Relaxed structures: Ca6SnSiNF

In Ca6SnSiNF, every Ca atom was replaced by Mg, Zn, Sr or Cd. Each began in the structure of Ca6SnSiNF, and the atoms and the lattice relaxed within its symmetry.

Ca6SnSiNF (F-43m), relaxed in r2SCAN (our DFT code):
{"group": "F-43m", "cell": {"a": 9.656}, "sites": [["Ca", "24f", 0, 0, 0.2418], ["F", "4b", 0, 0, 0.5], ["N", "4a", 0, 0, 0], ["Si", "4d", 0.25, 0.25, 0.75], ["Sn", "4c", 0.25, 0.25, 0.25]]}

Ca6SnSiNF (F-43m), relaxed in vdW-DF3-opt1 (Quantum ESPRESSO):
{"group": "F-43m", "cell": {"a": 9.559}, "sites": [["Ca", "24f", 0, 0, 0.2424], ["F", "4b", 0, 0, 0.5], ["N", "4a", 0, 0, 0], ["Si", "4d", 0.25, 0.25, 0.75], ["Sn", "4c", 0.25, 0.25, 0.25]]}

Ca6SnSiNF (F-43m), relaxed in HISS (our DFT code):
{"group": "F-43m", "cell": {"a": 9.671}, "sites": [["Ca", "24f", 0, 0, 0.2413], ["F", "4b", 0, 0, 0.5], ["N", "4a", 0, 0, 0], ["Si", "4d", 0.25, 0.25, 0.75], ["Sn", "4c", 0.25, 0.25, 0.25]]}

Mg6SnSiNF (F-43m), unstable to distortion according to a learned potential, relaxed in PBEsol (our DFT code):
{"group": "F-43m", "cell": {"a": 8.696}, "sites": [["F", "4b", 0, 0, 0.5], ["Mg", "24f", 0, 0, 0.2407], ["N", "4a", 0, 0, 0], ["Si", "4d", 0.25, 0.25, 0.75], ["Sn", "4c", 0.25, 0.25, 0.25]]}

Mg6SnSiNF (F-43m), unstable to distortion according to a learned potential, relaxed in vdW-DF3-opt1 (Quantum ESPRESSO):
{"group": "F-43m", "cell": {"a": 8.688}, "sites": [["F", "4b", 0, 0, 0.5], ["Mg", "24f", 0, 0, 0.2409], ["N", "4a", 0, 0, 0], ["Si", "4d", 0.25, 0.25, 0.75], ["Sn", "4c", 0.25, 0.25, 0.25]]}

Mg6SnSiNF (F-43m), unstable to distortion according to a learned potential, relaxed in r2SCAN+SOC (our DFT code):
{"group": "F-43m", "cell": {"a": 8.688}, "sites": [["F", "4b", 0, 0, 0.5], ["Mg", "24f", 0, 0, 0.2403], ["N", "4a", 0, 0, 0], ["Si", "4d", 0.25, 0.25, 0.75], ["Sn", "4c", 0.25, 0.25, 0.25]]}

Mg6SnSiNF (F-43m), unstable to distortion according to a learned potential, relaxed in HSE06 (our DFT code):
{"group": "F-43m", "cell": {"a": 8.693}, "sites": [["F", "4b", 0, 0, 0.5], ["Mg", "24f", 0, 0, 0.2402], ["N", "4a", 0, 0, 0], ["Si", "4d", 0.25, 0.25, 0.75], ["Sn", "4c", 0.25, 0.25, 0.25]]}

Zn6SnSiNF (F-43m), unstable to distortion according to a learned potential, relaxed in PBEsol (our DFT code):
{"group": "F-43m", "cell": {"a": 8.475}, "sites": [["F", "4b", 0, 0, 0.5], ["N", "4a", 0, 0, 0], ["Si", "4d", 0.25, 0.25, 0.75], ["Sn", "4c", 0.25, 0.25, 0.25], ["Zn", "24f", 0, 0, 0.2425]]}

Zn6SnSiNF (F-43m), unstable to distortion according to a learned potential, relaxed in vdW-DF3-opt1 (Quantum ESPRESSO):
{"group": "F-43m", "cell": {"a": 8.526}, "sites": [["F", "4b", 0, 0, 0.5], ["N", "4a", 0, 0, 0], ["Si", "4d", 0.25, 0.25, 0.75], ["Sn", "4c", 0.25, 0.25, 0.25], ["Zn", "24f", 0, 0, 0.2428]]}

Zn6SnSiNF (F-43m), unstable to distortion according to a learned potential, relaxed in r2SCAN+SOC (our DFT code):
{"group": "F-43m", "cell": {"a": 8.504}, "sites": [["F", "4b", 0, 0, 0.5], ["N", "4a", 0, 0, 0], ["Si", "4d", 0.25, 0.25, 0.75], ["Sn", "4c", 0.25, 0.25, 0.25], ["Zn", "24f", 0, 0, 0.2424]]}

Zn6SnSiNF (F-43m), unstable to distortion according to a learned potential, relaxed in HSE06 (our DFT code):
{"group": "F-43m", "cell": {"a": 8.559}, "sites": [["F", "4b", 0, 0, 0.5], ["N", "4a", 0, 0, 0], ["Si", "4d", 0.25, 0.25, 0.75], ["Sn", "4c", 0.25, 0.25, 0.25], ["Zn", "24f", 0, 0, 0.2419]]}

Sr6SnSiNF (F-43m), unstable to distortion according to a learned potential, relaxed in PBEsol (our DFT code):
{"group": "F-43m", "cell": {"a": 10.215}, "sites": [["F", "4b", 0, 0, 0.5], ["N", "4a", 0, 0, 0], ["Si", "4d", 0.25, 0.25, 0.75], ["Sn", "4c", 0.25, 0.25, 0.25], ["Sr", "24f", 0, 0, 0.2427]]}

Sr6SnSiNF (F-43m), unstable to distortion according to a learned potential, relaxed in vdW-DF3-opt1 (Quantum ESPRESSO):
{"group": "F-43m", "cell": {"a": 10.209}, "sites": [["F", "4b", 0, 0, 0.5], ["N", "4a", 0, 0, 0], ["Si", "4d", 0.25, 0.25, 0.75], ["Sn", "4c", 0.25, 0.25, 0.25], ["Sr", "24f", 0, 0, 0.2431]]}

Sr6SnSiNF (F-43m), unstable to distortion according to a learned potential, relaxed in r2SCAN+SOC (our DFT code):
{"group": "F-43m", "cell": {"a": 10.321}, "sites": [["F", "4b", 0, 0, 0.5], ["N", "4a", 0, 0, 0], ["Si", "4d", 0.25, 0.25, 0.75], ["Sn", "4c", 0.25, 0.25, 0.25], ["Sr", "24f", 0, 0, 0.2425]]}

Cd6SnSiNF (F-43m), unstable to distortion according to a learned potential, relaxed in PBEsol (our DFT code):
{"group": "F-43m", "cell": {"a": 9.23}, "sites": [["Cd", "24f", 0, 0, 0.2457], ["F", "4b", 0, 0, 0.5], ["N", "4a", 0, 0, 0], ["Si", "4d", 0.25, 0.25, 0.75], ["Sn", "4c", 0.25, 0.25, 0.25]]}

Cd6SnSiNF (F-43m), unstable to distortion according to a learned potential, relaxed in vdW-DF3-opt1 (Quantum ESPRESSO):
{"group": "F-43m", "cell": {"a": 9.251}, "sites": [["Cd", "24f", 0, 0, 0.2463], ["F", "4b", 0, 0, 0.5], ["N", "4a", 0, 0, 0], ["Si", "4d", 0.25, 0.25, 0.75], ["Sn", "4c", 0.25, 0.25, 0.25]]}

Cd6SnSiNF (F-43m), unstable to distortion according to a learned potential, relaxed in r2SCAN+SOC (our DFT code):
{"group": "F-43m", "cell": {"a": 9.296}, "sites": [["Cd", "24f", 0, 0, 0.2456], ["F", "4b", 0, 0, 0.5], ["N", "4a", 0, 0, 0], ["Si", "4d", 0.25, 0.25, 0.75], ["Sn", "4c", 0.25, 0.25, 0.25]]}

Cd6SnSiNF (F-43m), unstable to distortion according to a learned potential, relaxed in HISS (our DFT code):
{"group": "F-43m", "cell": {"a": 9.269}, "sites": [["Cd", "24f", 0, 0, 0.2448], ["F", "4b", 0, 0, 0.5], ["N", "4a", 0, 0, 0], ["Si", "4d", 0.25, 0.25, 0.75], ["Sn", "4c", 0.25, 0.25, 0.25]]}

Cd6SnSiNF (F-43m), unstable to distortion according to a learned potential, relaxed in HSE06 (our DFT code):
{"group": "F-43m", "cell": {"a": 9.324}, "sites": [["Cd", "24f", 0, 0, 0.245], ["F", "4b", 0, 0, 0.5], ["N", "4a", 0, 0, 0], ["Si", "4d", 0.25, 0.25, 0.75], ["Sn", "4c", 0.25, 0.25, 0.25]]}

Cd6SnSiNF (F-43m), unstable to distortion according to a learned potential, relaxed in LDA (SIESTA):
{"group": "F-43m", "cell": {"a": 9.087}, "sites": [["Cd", "24f", 0, 0, 0.2469], ["F", "4b", 0, 0, 0.5], ["N", "4a", 0, 0, 0], ["Si", "4d", 0.25, 0.25, 0.75], ["Sn", "4c", 0.25, 0.25, 0.25]]}

Cd6SnSiNF (F-43m), held on the lattice of Ca6SnSiNF, relaxed in r2SCAN (our DFT code):
{"group": "F-43m", "cell": {"a": 9.656}, "sites": [["Cd", "24f", 0, 0, 0.2437], ["F", "4b", 0, 0, 0.5], ["N", "4a", 0, 0, 0], ["Si", "4d", 0.25, 0.25, 0.75], ["Sn", "4c", 0.25, 0.25, 0.25]]}

Cd6SnSiNF (F-43m), held on the lattice of Ca6SnSiNF, relaxed in PBEsol (our DFT code):
{"group": "F-43m", "cell": {"a": 9.574}, "sites": [["Cd", "24f", 0, 0, 0.244], ["F", "4b", 0, 0, 0.5], ["N", "4a", 0, 0, 0], ["Si", "4d", 0.25, 0.25, 0.75], ["Sn", "4c", 0.25, 0.25, 0.25]]}

Cd6SnSiNF (F-43m), held on the lattice of Ca6SnSiNF, relaxed in vdW-DF3-opt1 (Quantum ESPRESSO):
{"group": "F-43m", "cell": {"a": 9.559}, "sites": [["Cd", "24f", 0, 0, 0.2449], ["F", "4b", 0, 0, 0.5], ["N", "4a", 0, 0, 0], ["Si", "4d", 0.25, 0.25, 0.75], ["Sn", "4c", 0.25, 0.25, 0.25]]}

Cd6SnSiNF (F-43m), held on the lattice of Ca6SnSiNF, relaxed in r2SCAN+SOC (our DFT code):
{"group": "F-43m", "cell": {"a": 9.655}, "sites": [["Cd", "24f", 0, 0, 0.2437], ["F", "4b", 0, 0, 0.5], ["N", "4a", 0, 0, 0], ["Si", "4d", 0.25, 0.25, 0.75], ["Sn", "4c", 0.25, 0.25, 0.25]]}

Cd6SnSiNF (F-43m), held on the lattice of Ca6SnSiNF, relaxed in HSE06 (our DFT code):
{"group": "F-43m", "cell": {"a": 9.684}, "sites": [["Cd", "24f", 0, 0, 0.2429], ["F", "4b", 0, 0, 0.5], ["N", "4a", 0, 0, 0], ["Si", "4d", 0.25, 0.25, 0.75], ["Sn", "4c", 0.25, 0.25, 0.25]]}
